Relaxed structures: SrSiO3

In SrSiO3, one O atom in 18 (site 4 of 5) was replaced by Ge or Br. All runs used one cell of 30 atoms, in which the atoms and the lattice relaxed.

SrSiO3 (C2/c), relaxed in HSE06:
{"group": "C2/c", "cell": {"a": 12.372, "b": 7.168, "c": 10.898, "beta": 111.64}, "sites": [["O", "4e", 0, 0.3691, 0.25], ["O", "8f", 0.0471, 0.0664, 0.8889], ["O", "8f", 0.1063, 0.311, 0.748], ["O", "8f", 0.1272, 0.4078, 0.1056], ["O", "8f", 0.2217, 0.4063, 0.3846], ["Si", "4e", 0, 0.1694, 0.75], ["Si", "8f", 0.1236, 0.4581, 0.2463], ["Sr", "4c", 0.25, 0.25, 0], ["Sr", "8f", 0.0873, 0.2391, 0.4992]]}

SrSiO3 (C2/c), relaxed in r2SCAN+D3(BJ):
{"group": "C2/c", "cell": {"a": 12.281, "b": 7.115, "c": 10.871, "beta": 111.54}, "sites": [["O", "4e", 0, 0.3677, 0.25], ["O", "8f", 0.0473, 0.0644, 0.8895], ["O", "8f", 0.1072, 0.3099, 0.7483], ["O", "8f", 0.1272, 0.4077, 0.1046], ["O", "8f", 0.223, 0.4054, 0.3847], ["Si", "4e", 0, 0.1673, 0.75], ["Si", "8f", 0.1244, 0.4576, 0.2463], ["Sr", "4c", 0.25, 0.25, 0], ["Sr", "8f", 0.0865, 0.2413, 0.4991]]}

Ge substituting for O (site 4 of 5) in SrSiO3 (C2/c), 1 in 18, spin-polarized, relaxed in HSE06:
30
Lattice="6.6077 -3.7961 -0.2201 6.4282 3.4852 -0.0769 -4.4738 0.304 10.3189" pbc="T T T"
Sr 7.553 1.912 -0.083
Sr 5.114 -2.023 -0.048
Ge 8.006 -1.145 0.968
O 5.426 2.982 0.963
O 3.209 -0.76 1.064
O 3.977 1.358 2.419
Si 5.298 2.353 2.439
Si 3.668 -0.272 2.528
O 6.605 1.317 2.584
O 5.198 -0.941 2.731
Si 6.761 -0.341 2.734
O 2.814 -0.487 3.847
O 5.22 3.213 3.772
O 7.375 -0.652 4.181
Sr 5.503 -2.112 5.045
Sr 2.997 1.983 5.008
Sr 1.011 -1.687 5.121
O 3.23 -3.039 6.009
O 5.251 0.979 6.033
O 0.951 0.643 6.336
O 4.606 -1.251 7.315
Si 3.33 -2.339 7.439
Si 4.761 0.423 7.435
O 1.976 -1.387 7.662
Si 1.705 0.263 7.693
O 3.201 0.978 7.666
O 5.592 0.629 8.776
O -2.958 0.597 8.947
O 1.037 0.624 9.103
Sr -0.875 1.875 9.852

Ge substituting for O (site 4 of 5) in SrSiO3 (C2/c), 1 in 18, spin-polarized, relaxed in PBEsol:
30
Lattice="6.58 -3.7677 -0.2264 6.4036 3.4634 -0.0846 -4.4684 0.2994 10.2531" pbc="T T T"
Sr 7.518 1.868 -0.086
Sr 5.097 -1.986 -0.034
Ge 7.996 -1.178 0.936
O 5.401 2.977 0.922
O 3.175 -0.752 1.034
O 3.943 1.37 2.409
Si 5.284 2.356 2.412
Si 3.642 -0.272 2.508
O 6.605 1.32 2.535
O 5.179 -0.954 2.683
Si 6.756 -0.352 2.691
O 5.222 3.208 3.762
O 2.807 -0.493 3.851
O 7.354 -0.649 4.16
Sr 5.454 -2.062 5.004
Sr 2.981 1.965 4.963
Sr 0.991 -1.668 5.082
O 3.202 -3.032 5.942
O 5.235 0.963 5.957
O 0.897 0.648 6.284
O 4.586 -1.251 7.272
Si 3.299 -2.343 7.388
Si 4.735 0.432 7.376
O 1.933 -1.393 7.612
Si 1.672 0.268 7.639
O 3.169 1.002 7.584
O 5.548 0.646 8.738
O -2.949 0.565 8.91
O 1.038 0.628 9.076
Sr -0.878 1.865 9.776

Ge substituting for O (site 4 of 5) in SrSiO3 (C2/c), 1 in 18, spin-polarized, relaxed in r2SCAN:
30
Lattice="6.5911 -3.7717 -0.2212 6.4189 3.475 -0.0856 -4.4729 0.2876 10.3102" pbc="T T T"
Sr 5.137 -2.003 -0.055
Sr 7.551 1.869 -0.09
Ge 8.023 -1.159 0.981
O 3.205 -0.735 1.048
O 5.4 2.968 0.95
Si 5.295 2.354 2.435
Si 3.673 -0.278 2.521
O 3.972 1.357 2.456
O 6.608 1.319 2.558
O 5.209 -0.946 2.687
Si 6.771 -0.34 2.717
O 5.242 3.216 3.771
O 2.844 -0.533 3.854
O 7.365 -0.64 4.176
Sr 5.444 -2.043 5.037
Sr 2.987 1.971 4.988
Sr 0.988 -1.67 5.114
O 3.206 -3.037 6.005
O 5.24 0.915 5.991
O 0.901 0.655 6.334
O 4.576 -1.259 7.34
Si 3.293 -2.344 7.44
Si 4.739 0.417 7.415
O 1.942 -1.381 7.647
O 3.179 0.984 7.614
Si 1.681 0.272 7.676
O 5.553 0.666 8.759
O -3.001 0.568 8.956
O 1.056 0.629 9.109
Sr -0.88 1.847 9.837

Ge substituting for O (site 4 of 5) in SrSiO3 (C2/c), 1 in 18, spin-polarized, relaxed in r2SCAN+D3(BJ):
30
Lattice="6.5584 -3.7481 -0.2222 6.3866 3.4527 -0.0882 -4.4539 0.2838 10.292" pbc="T T T"
Sr 5.126 -1.987 -0.055
Sr 7.518 1.836 -0.092
O 5.371 2.95 0.941
Ge 8.002 -1.165 0.984
O 3.186 -0.734 1.043
Si 5.273 2.345 2.428
Si 3.657 -0.285 2.514
O 3.952 1.349 2.463
O 6.588 1.313 2.544
O 5.192 -0.951 2.664
Si 6.751 -0.343 2.709
O 5.226 3.205 3.764
O 2.844 -0.55 3.854
O 7.332 -0.637 4.172
Sr 5.394 -2.009 5.026
Sr 2.969 1.956 4.971
Sr 0.975 -1.653 5.104
O 3.181 -3.027 5.994
O 5.216 0.895 5.967
O 0.867 0.659 6.327
O 4.548 -1.256 7.335
Si 3.264 -2.339 7.429
Si 4.711 0.418 7.396
O 1.915 -1.376 7.633
O 3.153 0.989 7.579
Si 1.659 0.276 7.659
O 5.515 0.679 8.743
O -3.001 0.554 8.948
O 1.058 0.63 9.101
Sr -0.877 1.835 9.811

Br substituting for O (site 4 of 5) in SrSiO3 (C2/c), 1 in 18, spin-polarized, relaxed in HSE06:
30
Lattice="6.4594 -3.7121 -0.2636 6.3866 3.5894 -0.0919 -4.4459 0.2743 10.4891" pbc="T T T"
Sr 4.995 -1.963 -0.115
Sr 7.505 2.065 -0.139
Br 7.669 -0.864 0.45
O 5.42 3.062 0.995
O 3.151 -0.748 1.114
O 3.969 1.387 2.372
Si 3.716 -0.252 2.541
Si 5.291 2.388 2.455
O 5.275 -0.906 2.618
O 6.619 1.363 2.585
Si 6.805 -0.272 2.914
O 5.202 3.227 3.805
O 2.987 -0.519 3.929
O 7.125 -0.462 4.476
Sr 5.245 -2.027 5.04
Sr 0.907 -1.619 5.23
Sr 2.948 2.054 5.166
O 3.146 -2.986 6.123
O 5.125 1.187 6.213
O 0.899 0.675 6.359
O 4.487 -1.133 7.384
Si 3.241 -2.251 7.539
Si 4.632 0.535 7.571
O 1.866 -1.33 7.74
Si 1.576 0.318 7.764
O 3.059 1.065 7.802
O 5.437 0.72 8.934
O -2.903 0.622 9.109
O 0.832 0.656 9.133
Sr -0.887 1.92 10.093

Br substituting for O (site 4 of 5) in SrSiO3 (C2/c), 1 in 18, spin-polarized, relaxed in PBEsol:
30
Lattice="6.4338 -3.6927 -0.2567 6.3604 3.5691 -0.0887 -4.4224 0.2705 10.3925" pbc="T T T"
Sr 4.964 -1.933 -0.095
Sr 7.451 2.029 -0.138
Br 7.631 -0.878 0.453
O 5.389 3.064 0.963
O 3.108 -0.751 1.097
O 3.934 1.393 2.354
Si 5.276 2.385 2.431
Si 3.691 -0.258 2.526
O 6.618 1.361 2.534
O 5.257 -0.923 2.574
Si 6.808 -0.291 2.866
O 5.197 3.215 3.798
O 2.981 -0.523 3.937
O 7.119 -0.47 4.443
Sr 5.224 -2.004 4.994
Sr 2.948 2.033 5.108
Sr 0.916 -1.611 5.172
O 3.131 -2.989 6.05
O 5.134 1.186 6.138
O 0.873 0.676 6.292
O 4.488 -1.138 7.319
Si 3.231 -2.257 7.476
Si 4.628 0.538 7.503
O 1.844 -1.338 7.684
Si 1.564 0.322 7.699
O 3.049 1.084 7.718
O 5.411 0.718 8.89
O -2.872 0.6 9.048
O 0.847 0.666 9.093
Sr -0.884 1.915 10.012

Br substituting for O (site 4 of 5) in SrSiO3 (C2/c), 1 in 18, spin-polarized, relaxed in r2SCAN:
30
Lattice="6.4523 -3.6989 -0.2652 6.3817 3.5803 -0.0931 -4.4446 0.2733 10.4653" pbc="T T T"
Sr 7.488 2.031 -0.15
Sr 4.994 -1.948 -0.115
Br 7.67 -0.886 0.46
O 5.404 3.056 0.984
O 3.139 -0.738 1.109
O 3.963 1.389 2.387
Si 5.291 2.388 2.448
Si 3.713 -0.254 2.537
O 5.275 -0.905 2.599
O 6.621 1.362 2.563
Si 6.811 -0.275 2.904
O 5.211 3.231 3.8
O 2.992 -0.531 3.932
O 7.122 -0.456 4.47
Sr 5.225 -1.997 5.032
Sr 2.946 2.048 5.128
Sr 0.909 -1.606 5.212
O 3.127 -2.98 6.104
O 5.13 1.165 6.175
O 0.873 0.682 6.348
O 4.478 -1.134 7.378
Si 3.227 -2.251 7.523
Si 4.627 0.537 7.543
O 1.855 -1.322 7.732
Si 1.57 0.329 7.745
O 3.055 1.075 7.758
O 5.415 0.738 8.915
O -2.908 0.605 9.092
O 0.858 0.676 9.131
Sr -0.888 1.914 10.074

Br substituting for O (site 4 of 5) in SrSiO3 (C2/c), 1 in 18, spin-polarized, relaxed in r2SCAN+D3(BJ):
30
Lattice="6.4237 -3.6784 -0.2681 6.3515 3.5573 -0.0934 -4.4276 0.2772 10.4365" pbc="T T T"
Sr 7.444 2 -0.154
Sr 4.971 -1.93 -0.113
Br 7.644 -0.903 0.475
O 5.374 3.044 0.973
O 3.112 -0.739 1.107
O 3.937 1.386 2.386
Si 5.267 2.38 2.438
Si 3.691 -0.257 2.53
O 6.599 1.356 2.543
O 5.253 -0.906 2.58
Si 6.788 -0.279 2.893
O 5.192 3.222 3.788
O 2.979 -0.535 3.929
O 7.086 -0.452 4.46
Sr 5.19 -1.978 5.015
Sr 2.929 2.035 5.1
Sr 0.906 -1.59 5.193
O 3.102 -2.967 6.081
O 5.111 1.164 6.146
O 0.852 0.687 6.335
O 4.458 -1.127 7.354
Si 3.207 -2.243 7.501
Si 4.608 0.542 7.514
O 1.837 -1.316 7.716
Si 1.558 0.335 7.725
O 3.039 1.081 7.726
O 5.39 0.741 8.887
O -2.89 0.593 9.068
O 0.867 0.685 9.12
Sr -0.886 1.911 10.041
